KNaLi2Te2 (P4mm)

This crystal was derived from KNaLi2S2 (P4mm) by replacing S by Te.

The geometry is from HSE06 (VASP, 520 eV cutoff) under symmetry constraints. Values from r2SCAN (VASP) follow a separate relaxation.

Computing times, on virtual CPUs of a shared Intel Xeon server
Method | k-points | One run
HSE06 (VASP) | 5×5×3 | not given
r2SCAN (VASP) | 6×6×4 | not given
r2SCAN+D3(BJ) (GPAW) | 6×6×4 | 2.4 min on 2 CPUs
DD-r2SCANH (VASP) | 4×4×2 | not given
One run is the wall time to compute the 6-atom cell from scratch, at fixed geometry with those k-points, plus any analysis of its bands, orbitals and charges, which differs between methods. One run of DD-r2SCANH (VASP) leaves out the run for its permittivity. Semilocal runs correct the energies, forces and stresses of HSE06 (VASP) for a coarse k-mesh, and a single run's time leaves them out.

Spin-orbit coupling is left out of the gap, though the crystal holds Te. A mobility here is the drift mobility that phonons alone allow, with no impurities, defects or alloy disorder; a Hall mobility can be 0.6 to 2 times that. It is from the Boltzmann equation at its own method's geometry, with bands fitted to a separate HSE06 run and spin–orbit coupling added. The phonons and couplings are PBEsol's, as the program for them takes no meta-GGA. The phonons are adjusted to match the speeds of sound and zone-centre vibrations of that method, and PBEsol's permittivity is lowered by a rule tuned to measured ones. In tests with r2SCAN the mobility was 0.7 to 1.2 times the highest measured one for the purest crystals (Si, Ge, GaAs and InP). Across 33 crystals this ratio was typically 1.3, as it was with PBEsol, and between 0.8 and 5 in four cases out of five. A change of under about 10% can be numerical.

The crystal is tetragonal (P4mm). Its primitive cell in extended XYZ format, in Å:
6
Lattice="4.6863 0 0 0 4.6863 0 0 0 7.5695" pbc="T T T"
Li 2.343 0 4.91
Li 0 2.343 4.91
Na 2.343 2.343 2.398
Te 0 0 3.328
Te 2.343 2.343 6.486
K 0 0 7.505

Property | HSE06 | r2SCAN
Band gap (eV) | 2.81 | 2.70
Formation energy (eV/atom) | −1.147 | −1.213
Volume per atom (Å³) | 27.71 | 27.68
Electron mobility at 300 K (mean over directions), in cm²/(V s) | n/a | 80.4

In HSE06 the gap is direct; the valence edge is mainly Te p; the conduction edge is mainly Te s and Na s. Local-orbital PBEsol in the program PySCF disagrees on the band gap, giving 1.88 eV. The hybrid DD-r2SCANH in the program VASP disagrees on the band gap, giving 3.62 eV.

At 0 K, PBEsol in the program Quantum ESPRESSO finds no imaginary vibration at the zone centre.